Relaxed structures: TaMoSe4

Biaxial strain was applied to TaMoSe4 in the (0001) plane. Positive strain is tensile. The atoms and the rest of the lattice relaxed, so that the only stress is the imposed one.

TaMoSe4 (P-3m1), -1.5% biaxial strain in the (0001) plane, relaxed in PBE+D3(BJ) (VASP):
{"group": "P-3m1", "cell": {"a": 3.303, "c": 25.458}, "sites": [["Mo", "2d", "1/3", "2/3", 0.8758], ["Se", "2d", "1/3", "2/3", 0.0588], ["Se", "2d", "1/3", "2/3", 0.1897], ["Se", "2d", "1/3", "2/3", 0.5583], ["Se", "2d", "1/3", "2/3", 0.6939], ["Ta", "2d", "1/3", "2/3", 0.3739]]}

TaMoSe4 (P-3m1), -0.75% biaxial strain in the (0001) plane, relaxed in PBE+D3(BJ) (VASP):
{"group": "P-3m1", "cell": {"a": 3.329, "c": 25.388}, "sites": [["Mo", "2d", "1/3", "2/3", 0.8759], ["Se", "2d", "1/3", "2/3", 0.0588], ["Se", "2d", "1/3", "2/3", 0.1894], ["Se", "2d", "1/3", "2/3", 0.5585], ["Se", "2d", "1/3", "2/3", 0.6937], ["Ta", "2d", "1/3", "2/3", 0.3739]]}

TaMoSe4 (P-3m1), +0.75% biaxial strain in the (0001) plane, relaxed in PBE+D3(BJ) (VASP):
{"group": "P-3m1", "cell": {"a": 3.379, "c": 25.271}, "sites": [["Mo", "2d", "1/3", "2/3", 0.8762], ["Se", "2d", "1/3", "2/3", 0.059], ["Se", "2d", "1/3", "2/3", 0.1888], ["Se", "2d", "1/3", "2/3", 0.559], ["Se", "2d", "1/3", "2/3", 0.6934], ["Ta", "2d", "1/3", "2/3", 0.3738]]}

TaMoSe4 (P-3m1), +1.5% biaxial strain in the (0001) plane, relaxed in PBE+D3(BJ) (VASP):
{"group": "P-3m1", "cell": {"a": 3.404, "c": 25.205}, "sites": [["Mo", "2d", "1/3", "2/3", 0.8762], ["Se", "2d", "1/3", "2/3", 0.0591], ["Se", "2d", "1/3", "2/3", 0.1886], ["Se", "2d", "1/3", "2/3", 0.5592], ["Se", "2d", "1/3", "2/3", 0.6932], ["Ta", "2d", "1/3", "2/3", 0.3738]]}

TaMoSe4 (P-3m1), +1.5% biaxial strain in the (0001) plane, other dimensions held, relaxed in PBE+D3(BJ) (VASP):
{"group": "P-3m1", "cell": {"a": 3.404, "c": 25.334}, "sites": [["Mo", "2d", "1/3", "2/3", 0.8761], ["Se", "2d", "1/3", "2/3", 0.0595], ["Se", "2d", "1/3", "2/3", 0.1884], ["Se", "2d", "1/3", "2/3", 0.5594], ["Se", "2d", "1/3", "2/3", 0.6929], ["Ta", "2d", "1/3", "2/3", 0.3739]]}
